BaSrSeSO8 (P3m1)

This crystal was derived from BaSrS2O8 (P-3m1) by replacing 50% of the S by Se in an ordered pattern.

We optimised the atoms and lattice with plane-wave r2SCAN in our DFT code, keeping the symmetry. We then ran the hybrid HSE06 (VASP) on the result. For comparison we relaxed it with PBEsol (our DFT code).

Computing times, on virtual CPUs of a shared Intel Xeon server
Method | k-points | One run
r2SCAN (our DFT code) | 5×5×3 | 1.7 min on 1 CPU
PBEsol (our DFT code) | 5×5×3 | 2.1 min on 1 CPU
r2SCAN+D3(BJ)-ATM (our DFT code) | 5×5×3 | 81 s on 1 CPU
PBE0 (our DFT code) | 3×3×2 | 2.7 min on 1 CPU
HSE06 (VASP) | 3×3×2 | not given
HSE06+BSE (VASP) | 5×5×3 | not given
One run is the wall time to compute the 12-atom cell from scratch, at fixed geometry with those k-points, plus any analysis of its bands, orbitals and charges, which differs between methods. The time of a method with +BSE in its name includes its semilocal bands and screening, but not the run whose gap it borrows.

The formation energy's elemental references include the S8 molecule.

data_BaSrSeSO8
_symmetry_space_group_name_H-M 'P3m1'
_symmetry_Int_Tables_number 156
_cell_length_a 5.542
_cell_length_b 5.542
_cell_length_c 8.037
_cell_angle_alpha 90
_cell_angle_beta 90
_cell_angle_gamma 120
loop_
_atom_site_label
_atom_site_fract_x
_atom_site_fract_y
_atom_site_fract_z
O1 0.3333 0.6667 0.0112
O2 0.6667 0.3333 0.9678
O3 0.1721 0.3442 0.2827
O4 0.3754 0.1877 0.7221
Se1 0.3333 0.6667 0.215
S1 0.6667 0.3333 0.7845
Sr1 0 0 0.5096
Ba1 0 0 0.9977

Sr has 6 O at 2.46 to 2.48 Å; Se has 4 O at 1.64 Å; S has 4 O at 1.47 to 1.49 Å.

Band gap (eV): r2SCAN gives 4.95, HSE06 gives 6.22, PBEsol gives 4.10
Formation energy (eV/atom): r2SCAN gives −2.089, PBEsol gives −2.006
Volume per atom (Å³): r2SCAN gives 17.81, PBEsol gives 17.58
Harmonic-mean electron mass (m_e): r2SCAN gives 0.678, PBEsol gives 0.716
Mean electronic permittivity: r2SCAN gives 2.44, PBEsol gives 2.60

In r2SCAN the gap is direct; the valence edge is mainly O p. TASK in the program GPAW has no result, as it didn't converge within the allowed steps. Excitons were added by the Bethe-Salpeter equation (HSE06+BSE, in VASP), on PBEsol bands moved rigidly to the gap of HSE06. In tests, such excitons' binding energies lay up to 35% above those of published calculations. The ions are held still. In a polar crystal their screening weakens the real binding, at times severalfold if it is well under 1 eV. The equation's k-mesh and limited bands can put its refractive index 5% off, or 10% near the absorption edge. HSE06's gap is often 1 to 3 eV too narrow in a wide-gap crystal, and about 1 eV in a thin film, which puts the excitons too low by as much, and an index up to 15% too high. In HSE06+BSE, the lowest direct exciton's binding energy is 2.28 eV and the mean refractive index at 589 nm is 1.66. The binding energy counts from the smallest direct gap, and that exciton is dark or weak.

At 0 K, r2SCAN finds it unstable, with imaginary vibration at the zone centre (down to 68i cm⁻¹).